Crystal record: HfFeRhTl (F-43m)

This crystal was built from HfFeRhAl (F-43m) by replacing Al by Tl.

VASP relaxed the cell in r2SCAN, with PBE PAW potentials (Fe, Rh_pv, Hf_pv, Tl_d), a 450 eV cutoff, Gaussian smearing of 0.1 eV. That geometry also served for RPA@r2SCAN (VASP). A copy was also relaxed with PBEsol (VASP) and the machine-learned potential MACE-MPA-0.

Computing times, on virtual CPUs of a shared Intel Xeon server
Method | k-points | One run
r2SCAN (VASP) | 10×10×10 | not given
r2SCAN (GPAW) | 10×10×10 | 3.6 min on 2 CPUs
PBEsol (VASP) | 10×10×10 | not given
SCAN (GPAW) | 10×10×10 | 97 s on 4 CPUs
r2SCAN-L (VASP) | 10×10×10 | not given
HSE06 (VASP) | 6×6×6 | not given
RPA@r2SCAN (VASP) | n/a | not given
MACE-MPA-0 | n/a | under 1 s on 1 CPU
PBEsol+DMFT (w2dynamics) | 16×16×16 | not given
One run is the wall time to compute the 4-atom cell from scratch, at fixed geometry with those k-points, plus any analysis of its bands, orbitals and charges, which differs between methods. The RPA's time for a cell covers about twenty starts of its program, on the primitive cell and several k-meshes, which count as one run. DMFT's k-points and times are for primitive cells, which can have fewer atoms, and one run covers its bands and all the iterations of its loop.

The properties listed below are for a state with no moment on Fe. The RPA's numerical error is about 5 meV per atom in a crystal with a clear gap and 15 in one without, or at times three times that, so it doesn't resolve smaller differences. Its formation energies count from magnetic elements whose own energies can be 0.1 to 0.2 eV per atom off. The density of states is a broadened average over interpolated bands, and can be 20% or more from the value at the Fermi level itself.

The crystal is cubic (F-43m). Its primitive cell in POSCAR format:
HfFeRhTl
1.0
0 3.1813 3.1813
3.1813 0 3.1813
3.1813 3.1813 0
Tl Fe Rh Hf
1 1 1 1
Direct
0.5 0.5 0.5
0.75 0.75 0.75
0.25 0.25 0.25
0 0 0

At 0 K, PBEsol finds no imaginary vibration at the zone centre.

Property | r2SCAN | PBEsol | RPA@r2SCAN | MACE-MPA-0
Formation energy (eV/atom) | −0.095 | −0.213 | −0.191 | −0.187
Volume per atom (Å³) | 16.10 | 15.78 | n/a | 16.65
Bulk modulus (GPa) | 184 | 188 | n/a | 147
Density of states at E_F (states/eV per atom) | 0.29 | 0.30 | n/a | n/a
Shear modulus (GPa) | 86 | 81 | n/a | 60
Debye temperature from elasticity (K) | 326 | 317 | n/a | 274

It has no band gap in r2SCAN, and the states at the Fermi level are mainly Fe d and Rh d. Dynamical mean-field theory (PBEsol+DMFT in w2dynamics; U = 6.6 eV and J = 0.82 eV on Fe d; U = 4.5 eV and J = 0.67 eV on Rh d) describes the paramagnet at 600 K. Such results depend on U and J. The paramagnet is a Fermi liquid. It has a mass enhancement of 1.8 and no large unscreened d moment.